Relaxed structures: CdZn2O3

In CdZn2O3, one Zn atom in 8 (site 2 of 2) was replaced by Ni or Ga. All runs used one cell of 24 atoms, in which the atoms and the lattice relaxed.

CdZn2O3 (P21), relaxed in r2SCAN:
{"group": "P2_1", "cell": {"a": 3.326, "b": 5.339, "c": 9.027, "beta": 100.61}, "sites": [["Cd", "2a", 0.0569, 0.9956, 0.1137], ["O", "2a", 0.0643, 0.4119, 0.1284], ["O", "2a", 0.2767, 0.87, 0.5535], ["O", "2a", 0.3752, 0.3667, 0.7505], ["Zn", "2a", 0.2725, 0.4971, 0.5449], ["Zn", "2a", 0.3806, 0.9996, 0.7612]]}

CdZn2O3 (started in P21), relaxed in PBEsol (doubtful: it relaxed to a cell whose proportions differ from the given one's by over 8%):
{"group": "Cmc2_1", "cell": {"a": 3.317, "b": 17.682, "c": 5.344}, "sites": [["Cd", "4a", 0, 0.0566, 0.9967], ["O", "4a", 0, 0.0642, 0.4104], ["O", "4a", 0, 0.2766, 0.8699], ["O", "4a", 0, 0.3756, 0.3663], ["Zn", "4a", 0, 0.2727, 0.4978], ["Zn", "4a", 0, 0.3808, 0.9998]]}

Ni substituting for Zn (site 2 of 2) in CdZn2O3 (P21), 1 in 8, spin-polarized, relaxed in r2SCAN:
24
Lattice="-3.3626 -0.0074 5.3007 -3.365 0.0083 -5.302 -1.6806 -8.8174 0.0126" pbc="T T T"
O -3.364 -4.868 -3.303
O -5.037 -7.675 -3.084
Zn -5.067 -4.028 -2.677
Cd -3.364 -1.012 -2.677
Zn -3.361 -6.715 -2.625
O -6.724 -6.639 -0.705
O -3.364 -6.571 -0.662
O -5.092 -3.955 -0.68
O -1.639 -3.964 -0.677
O -3.361 -1.153 -0.45
Ni -3.368 -4.723 -0.07
Cd -5.034 -7.804 -0.024
Cd -1.69 -7.788 -0.01
Zn -6.727 -4.828 0.013
Zn -5.057 -2.098 -0.003
Zn -1.671 -2.107 -0.003
O -3.362 -4.885 1.91
O -5.042 -2.205 1.957
O -1.683 -2.204 1.958
O -5.05 -7.678 2.204
Zn -3.362 -6.718 2.635
Zn -5.023 -4.037 2.626
Cd -3.363 -1.011 2.621
O -3.366 -1.137 4.85

Ni substituting for Zn (site 2 of 2) in CdZn2O3 (P21), 1 in 8, spin-polarized, relaxed in PBEsol (doubtful: it relaxed to a cell whose proportions differ from the given one's by over 8%):
24
Lattice="-3.3367 -0.0026 5.3063 -3.3487 0.0041 -5.3137 -1.6694 -8.794 0.0036" pbc="T T T"
O -3.342 -4.857 -3.332
O -5.005 -7.652 -3.118
Zn -5.025 -4.012 -2.683
Cd -3.344 -1 -2.679
Zn -3.342 -6.698 -2.642
O -6.683 -6.626 -0.727
O -3.343 -6.529 -0.674
O -5.037 -3.956 -0.687
O -1.658 -3.969 -0.674
O -3.339 -1.144 -0.463
Ni -3.351 -4.725 -0.057
Cd -5.003 -7.788 -0.027
Cd -1.684 -7.781 -0.02
Zn -6.686 -4.821 -0.002
Zn -5.018 -2.093 -0.002
Zn -1.669 -2.103 0.002
O -3.334 -4.861 1.894
O -5.007 -2.195 1.955
O -1.669 -2.192 1.959
O -5.015 -7.653 2.189
Zn -3.336 -6.701 2.628
Zn -4.998 -4.017 2.631
Cd -3.339 -0.999 2.633
O -3.34 -1.14 4.849

Ga substituting for Zn (site 2 of 2) in CdZn2O3 (P21), 1 in 8, relaxed in r2SCAN:
24
Lattice="-3.3183 0.0062 5.3293 -3.3186 -0.0053 -5.3295 -1.658 -8.9445 -0.0095" pbc="T T T"
O -3.319 -4.952 -3.341
O -4.97 -7.772 -3.16
Zn -3.32 -6.822 -2.682
Zn -4.959 -4.05 -2.682
Cd -3.318 -0.997 -2.708
O -6.639 -6.682 -0.743
O -3.314 -6.616 -0.679
O -4.892 -4.048 -0.647
O -1.742 -4.046 -0.647
O -3.316 -1.164 -0.482
Cd -1.644 -7.966 -0.058
Cd -4.991 -7.949 -0.051
Zn -6.637 -4.91 0.016
Ga -3.316 -4.894 -0.016
Zn -4.97 -2.108 0.011
Zn -1.666 -2.109 0.014
O -3.317 -4.934 1.875
O -4.971 -2.248 1.966
O -1.666 -2.246 1.969
O -4.985 -7.76 2.176
Zn -3.315 -6.83 2.635
Zn -4.995 -4.046 2.646
Cd -3.32 -0.982 2.627
O -3.319 -1.191 4.85

Ga substituting for Zn (site 2 of 2) in CdZn2O3 (P21), 1 in 8, relaxed in PBEsol (doubtful: it relaxed to a cell whose proportions differ from the given one's by over 8%):
24
Lattice="-3.3103 0.0062 5.3393 -3.3107 -0.004 -5.3395 -1.6524 -8.9026 -0.0085" pbc="T T T"
O -3.31 -4.929 -3.349
O -4.958 -7.739 -3.172
Zn -3.312 -6.794 -2.684
Zn -4.946 -4.028 -2.686
Cd -3.309 -0.991 -2.705
O -6.622 -6.66 -0.746
O -3.306 -6.601 -0.685
O -4.887 -4.024 -0.654
O -1.729 -4.023 -0.655
O -3.306 -1.152 -0.492
Cd -4.98 -7.913 -0.04
Cd -1.637 -7.929 -0.045
Zn -6.62 -4.89 0.019
Ga -3.308 -4.872 -0.015
Zn -4.956 -2.092 0.013
Zn -1.661 -2.093 0.017
O -3.309 -4.911 1.884
O -4.959 -2.227 1.965
O -1.662 -2.227 1.97
O -4.972 -7.73 2.174
Zn -3.307 -6.802 2.644
Cd -3.311 -0.977 2.642
Zn -4.982 -4.023 2.653
O -3.31 -1.178 4.853
